CrMnSnO6 (P42nm)

The starting structure is that of FeVSbO6 (P42nm), with Fe replaced by Cr, V replaced by Mn, and Sb replaced by Sn.

Method
VASP relaxed the atoms and the lattice in PBE+U, with PBE PAW potentials (O, Cr_pv, Mn_pv, Sn_d), a 520 eV cutoff, Gaussian smearing of 0.05 eV, U = 3.7 eV on Cr d, U = 3.9 eV on Mn d and 5×5×3 k-points along the computed cell's own vectors. r2SCAN was run once at that geometry, with no U, from the same starting spins. Its potential for Cr has the 3p shell in the core. The spins are collinear and spin–orbit coupling is left out, so no moment has an orbital part. An atom's moment is the part within a sphere round it, so the atoms' moments needn't add up to the cell's. In a test, such moments on V to Ni lay typically 0.2 to 0.4 μB from measured ordered moments. In a test, a search of spin orders like the one below ended with antiparallel spins for three in four known antiferromagnets, and with parallel ones for seven in eight ferromagnets.

Computing times, on virtual CPUs of a shared Intel Xeon server
Method | k-points | Work | Runs | Total CPU time
PBE+U (VASP) | 5×5×3 | 1 cell of 18 atoms, relaxed | 4 | 26 min
r2SCAN (VASP) | 5×5×3 | 1 cell of 18 atoms, fixed geometry | 1 | 16 min
A total includes any relaxation, mostly from another method's geometry, and further runs for band edges, spin states, other properties or references, whose cells and meshes can differ.

The PBE+U formation energy is against the pure elements, each relaxed by the same method but with no U on Cr or Mn. It includes the fitted corrections of Wang et al. (2021) that the Materials Project uses: −0.687 eV for each O, −1.999 eV for each Cr and −1.668 eV for each Mn. In a test on known compounds, such values lay typically 0.05 eV per atom from measured enthalpies, and over 0.18 in one case of ten. It doesn't show whether the crystal is stable against other compounds.

Structure
The crystal is tetragonal (P42nm). Its 18-atom cell in JSON:
{"lattice_angstrom": [[4.5905, 0.0, 0.0], [0.0, 4.5905, 0.0], [0.0, 0.0, 9.184]], "species": ["O", "O", "O", "O", "O", "O", "O", "O", "O", "O", "O", "O", "Cr", "Cr", "Mn", "Mn", "Sn", "Sn"], "fractional": [[0.7019, 0.2981, 0.1587], [0.2981, 0.7019, 0.1587], [0.7981, 0.7981, 0.6587], [0.2019, 0.2019, 0.6587], [0.7022, 0.2978, 0.5075], [0.2978, 0.7022, 0.5075], [0.7978, 0.7978, 0.0075], [0.2022, 0.2022, 0.0075], [0.6828, 0.3172, 0.8344], [0.3172, 0.6828, 0.8344], [0.8172, 0.8172, 0.3344], [0.1828, 0.1828, 0.3344], [0.0, 0.0, 0.1663], [0.5, 0.5, 0.6663], [0.5, 0.5, 0.9986], [0.0, 0.0, 0.4986], [0.0, 0.0, 0.8342], [0.5, 0.5, 0.3342]]}

Spin moments in μB, in the same order of atoms:
PBE+U: −0.11 −0.11 −0.11 −0.11 −0.06 −0.06 −0.06 −0.06 −0.06 −0.06 −0.06 −0.06 2.22 2.22 3.15 3.15 0.03 0.03
r2SCAN: −0.08 −0.08 −0.08 −0.08 −0.02 −0.02 −0.02 −0.02 −0.01 −0.01 −0.01 −0.01 2.14 2.14 2.93 2.93 0.04 0.04

Results
Property | Method and value
Net spin moment of the 18-atom cell | PBE+U gives 10.00 μB, r2SCAN gives 10.00 μB
Formation energy | PBE+U gives −1.928 eV/atom
Volume | PBE+U gives 10.75 Å³ per atom

In PBE+U the state given has parallel spins, and a gap at the computed k-points. Its spins started with sizes of 4 μB on Cr and 5 μB on Mn. The crystal was first relaxed from a start with parallel spins, and two other patterns of signs were then tried at that geometry. The first state is the one given. The nearest other had antiparallel spins that cancel, and lay 14 meV per atom of Cr or Mn above it. An order that wasn't tried may lie lower. The relaxation kept the symmetry of the atoms and their starting spins. Any distortions of under 0.02 Å were then averaged out.